Relaxed structures: Nb5Au2

One point defect at a time was put into Nb5Au2: Nb vacancy (next to 14 Nb); Au vacancy; O interstitial. The perfect cell has 35 atoms. Its lattice was held, and the atoms relaxed.

A neutral Nb vacancy (next to 14 Nb) in Nb5Au2 (I4/mmm), 35-atom cell, relaxed in r2SCAN:
{"group": "I4/m", "cell": {"a": 7.545, "c": 21.964}, "sites": [["Au", "4e", 0, 0, 0.2855], ["Au", "16i", 0.1012, 0.6963, 0.2139], ["Nb", "4e", 0, 0, 0.148], ["Nb", "4e", 0, 0, 0.4241], ["Nb", "8h", 0.0903, 0.7015, 0.5], ["Nb", "16i", 0.0974, 0.7061, 0.0728], ["Nb", "16i", 0.1038, 0.6998, 0.3569]]}

A neutral Nb vacancy (next to 14 Nb) in Nb5Au2 (I4/mmm), 35-atom cell, relaxed in PBEsol:
{"group": "I4/m", "cell": {"a": 7.481, "c": 21.763}, "sites": [["Au", "4e", 0, 0, 0.2853], ["Au", "16i", 0.1011, 0.6968, 0.2142], ["Nb", "4e", 0, 0, 0.1476], ["Nb", "4e", 0, 0, 0.4242], ["Nb", "8h", 0.0909, 0.7013, 0.5], ["Nb", "16i", 0.0972, 0.7055, 0.0728], ["Nb", "16i", 0.103, 0.6995, 0.3567]]}

A neutral Au vacancy in Nb5Au2 (I4/mmm), 35-atom cell, relaxed in r2SCAN:
{"group": "I4", "cell": {"a": 7.545, "c": 21.964}, "sites": [["Au", "2a", 0, 0, 0.885], ["Au", "8c", 0.098, 0.7153, 0.384], ["Au", "8c", 0.0993, 0.695, 0.8142], ["Nb", "2a", 0, 0, 0.025], ["Nb", "2a", 0, 0, 0.175], ["Nb", "2a", 0, 0, 0.4592], ["Nb", "2a", 0, 0, 0.6005], ["Nb", "2a", 0, 0, 0.7446], ["Nb", "8c", 0.0954, 0.6988, 0.6753], ["Nb", "8c", 0.098, 0.697, 0.954], ["Nb", "8c", 0.0995, 0.6991, 0.1002], ["Nb", "8c", 0.0996, 0.7126, 0.2459], ["Nb", "8c", 0.1021, 0.6998, 0.5255]]}

A neutral Au vacancy in Nb5Au2 (I4/mmm), 35-atom cell, relaxed in PBEsol:
{"group": "I4", "cell": {"a": 7.481, "c": 21.763}, "sites": [["Au", "2a", 0, 0, 0.8848], ["Au", "8c", 0.097, 0.6944, 0.8145], ["Au", "8c", 0.0981, 0.718, 0.3836], ["Nb", "2a", 0, 0, 0.0249], ["Nb", "2a", 0, 0, 0.1746], ["Nb", "2a", 0, 0, 0.4598], ["Nb", "2a", 0, 0, 0.6006], ["Nb", "2a", 0, 0, 0.7449], ["Nb", "8c", 0.0952, 0.6984, 0.6755], ["Nb", "8c", 0.0971, 0.6964, 0.9537], ["Nb", "8c", 0.0994, 0.6992, 0.1002], ["Nb", "8c", 0.0998, 0.7132, 0.246], ["Nb", "8c", 0.1025, 0.6997, 0.5256]]}

A neutral O interstitial in Nb5Au2 (I4/mmm), 35-atom cell, relaxed in r2SCAN:
{"group": "C2/m", "cell": {"a": 10.67, "b": 21.964, "c": 7.545, "beta": 135.0}, "sites": [["Au", "4g", 0, 0.2153, 0], ["Au", "8j", 0.0993, 0.2848, 0.7976], ["Au", "8j", 0.1993, 0.213, 0.5993], ["Nb", "2b", 0, 0.5, 0], ["Nb", "4g", 0, 0.0768, 0], ["Nb", "4g", 0, 0.354, 0], ["Nb", "4i", 0.1228, 0, 0.8614], ["Nb", "4i", 0.2, 0.5, 0.5976], ["Nb", "8j", 0.0922, 0.4237, 0.7903], ["Nb", "8j", 0.1037, 0.1458, 0.8078], ["Nb", "8j", 0.1942, 0.0727, 0.6008], ["Nb", "8j", 0.1992, 0.3542, 0.5969], ["O", "2c", 0, 0, 0.5]]}

A neutral O interstitial in Nb5Au2 (I4/mmm), 35-atom cell, relaxed in PBEsol:
{"group": "C2/m", "cell": {"a": 10.579, "b": 21.763, "c": 7.481, "beta": 135.0}, "sites": [["Au", "4g", 0, 0.2154, 0], ["Au", "8j", 0.0994, 0.2846, 0.7979], ["Au", "8j", 0.1993, 0.2133, 0.5992], ["Nb", "2b", 0, 0.5, 0], ["Nb", "4g", 0, 0.0768, 0], ["Nb", "4g", 0, 0.3539, 0], ["Nb", "4i", 0.123, 0, 0.8618], ["Nb", "4i", 0.1996, 0.5, 0.5964], ["Nb", "8j", 0.0922, 0.4238, 0.7902], ["Nb", "8j", 0.1034, 0.1457, 0.8071], ["Nb", "8j", 0.1946, 0.0728, 0.6008], ["Nb", "8j", 0.199, 0.3542, 0.5969], ["O", "2c", 0, 0, 0.5]]}
